Relaxed structures: NbReSi4

One point defect at a time was put into NbReSi4: Nb vacancy; Re-on-Nb antisite. The perfect cell has 36 atoms. Its lattice was held, and the atoms relaxed.

A neutral Nb vacancy in NbReSi4 (C2/m), 36-atom cell, relaxed in PBE (GPAW):
{"group": "C2/m", "cell": {"a": 12.587, "b": 9.692, "c": 8.568, "beta": 106.81}, "sites": [["Nb", "2d", 0, 0.5, 0.5], ["Nb", "4g", 0, 0.333, 0], ["Nb", "4h", 0, 0.1643, 0.5], ["Re", "4i", 0.2494, 0, 0.2518], ["Re", "8j", 0.2496, 0.1662, 0.7499], ["Si", "4i", 0.0848, 0.5, 0.2515], ["Si", "4i", 0.0856, 0, 0.7546], ["Si", "4i", 0.1679, 0.5, 0.0003], ["Si", "4i", 0.1682, 0, 0.5038], ["Si", "8j", 0.0841, 0.163, 0.245], ["Si", "8j", 0.0858, 0.3326, 0.7519], ["Si", "8j", 0.1619, 0.1602, 0.001], ["Si", "8j", 0.1657, 0.3305, 0.4974]]}

A neutral Re-on-Nb antisite in NbReSi4 (C2/m), 36-atom cell, relaxed in PBE (GPAW):
{"group": "C2/m", "cell": {"a": 12.587, "b": 9.692, "c": 8.568, "beta": 106.81}, "sites": [["Nb", "2d", 0, 0.5, 0.5], ["Nb", "4g", 0, 0.3311, 0], ["Nb", "4h", 0, 0.1658, 0.5], ["Re", "2a", 0, 0, 0], ["Re", "4i", 0.2476, 0, 0.2479], ["Re", "8j", 0.2495, 0.1668, 0.7516], ["Si", "4i", 0.084, 0, 0.7498], ["Si", "4i", 0.0844, 0.5, 0.2502], ["Si", "4i", 0.1666, 0.5, 0.0004], ["Si", "4i", 0.1672, 0, 0.5005], ["Si", "8j", 0.084, 0.1667, 0.2504], ["Si", "8j", 0.0845, 0.3331, 0.7511], ["Si", "8j", 0.1663, 0.1663, 0.0009], ["Si", "8j", 0.1668, 0.3332, 0.5007]]}
